Sc2PbSnO6 (R3)

The starting structure is that of BiFeO3 (R3c), with Fe replaced by Sc and Bi replaced by equal parts of Pb and Sn in one ordered arrangement.

The geometry is from PBEsol (VASP, 520 eV cutoff) under symmetry constraints. Single-point runs followed with r2SCAN (VASP). Values from the machine-learned potential MACE-MPA-0 follow a separate relaxation.

Computing times, on virtual CPUs of a shared server
Method | k-points | One run
PBEsol (VASP) | 5×5×5 | 3 min on 1 CPU
r2SCAN (VASP) | 5×5×5 | 5.7 min on 1 CPU
MACE-MPA-0 | n/a | under 1 s on 1 CPU
One run is the wall time to compute the 10-atom cell from scratch, at fixed geometry with those k-points, plus any analysis of its bands, orbitals and charges, which differs between methods.

Spin-orbit coupling is left out of the properties listed below, though the crystal holds Pb.

The crystal is trigonal (R3). Its primitive cell in JSON:
{"lattice_angstrom": [[-1.5978, 2.7674, -4.8906], [3.1955, 0.0, -4.8906], [-1.5978, -2.7674, -4.8906]], "species": ["O", "O", "O", "O", "O", "O", "Sc", "Sc", "Sn", "Pb"], "fractional": [[0.5751, 0.1108, 0.9666], [0.9666, 0.5751, 0.1108], [0.1108, 0.9666, 0.5751], [0.6986, 0.0459, 0.3843], [0.3843, 0.6986, 0.0459], [0.0459, 0.3843, 0.6986], [0.7776, 0.7776, 0.7776], [0.2872, 0.2872, 0.2872], [0.9848, 0.9848, 0.9848], [0.5152, 0.5152, 0.5152]]}

Method | Band gap (eV) | Formation energy (eV/atom) | Volume per atom (Å³) | Bulk modulus (GPa)
PBEsol | 2.26 | −2.518 | 12.97 | 147
MACE-MPA-0 | n/a | −2.565 | 13.49 | 138
r2SCAN | 2.74 | n/a | n/a | n/a

In PBEsol the gap is nearly direct; the valence edge is mainly O p and Pb s; the conduction edge is mainly Pb p, O p and Sc d.

At 0 K, PBEsol finds no imaginary vibration at the zone centre.